Monoclinic AuCo3Sn4 from first principles

This crystal was derived from AuCu3Sn4 (C2/m; itself made from SnCu by substitution) by replacing Cu by Co.

The geometry is from PBEsol (VASP, 500 eV cutoff) under symmetry constraints. Values from the machine-learned potential PET-OMat-S follow a separate relaxation.

Computing times, on virtual CPUs of a shared server
Method | k-points | Work | Runs | Total CPU time
PBEsol (VASP) | 9×9×9 | 5 cells of 8 atoms, relaxed | 37 | 10 h
revTPSS (VASP) | 9×9×9 | 5 cells of 8 atoms, fixed geometry | 5 | 9.5 h
PET-OMat-S | n/a | 5 cells of 8 atoms, relaxed, some with phonons and elastic constants | 201 | 2 min
This crystal was computed as one of a series. A total includes any relaxation, mostly from another method's geometry, and further runs for band edges, spin states, other properties or references, whose cells and meshes can differ.

The density of states is a broadened average over interpolated bands, and can be 20% or more from the value at the Fermi level itself. The properties listed below are for a state with no moment on Co.

data_AuCo3Sn4
_symmetry_space_group_name_H-M 'C2/m'
_symmetry_Int_Tables_number 12
_cell_length_a 12.482
_cell_length_b 3.949
_cell_length_c 6.821
_cell_angle_alpha 90
_cell_angle_beta 122.69
_cell_angle_gamma 90
loop_
_atom_site_label
_atom_site_fract_x
_atom_site_fract_y
_atom_site_fract_z
Co1 0.2508 0 0.2657
Co2 0 0 0
Sn1 0.1403 0 0.8249
Sn2 0.6265 0 0.2722
Au1 0 0.5 0.5

Formation energy (eV/atom): PBEsol gives −0.123, PET-OMat-S gives −0.071
Volume per atom (Å³): PBEsol gives 17.68, PET-OMat-S gives 18.54
Bulk modulus (GPa): PET-OMat-S gives 107
Density of states at E_F (states/eV per atom): PBEsol gives 0.61

It has no band gap in PBEsol, and the states at the Fermi level are mainly Co d. Local-orbital PBE in the program CP2K disagrees on the formation energy, giving 0.088 eV/atom.

At 0 K, PET-OMat-S finds no imaginary vibration in a supercell of 64 atoms.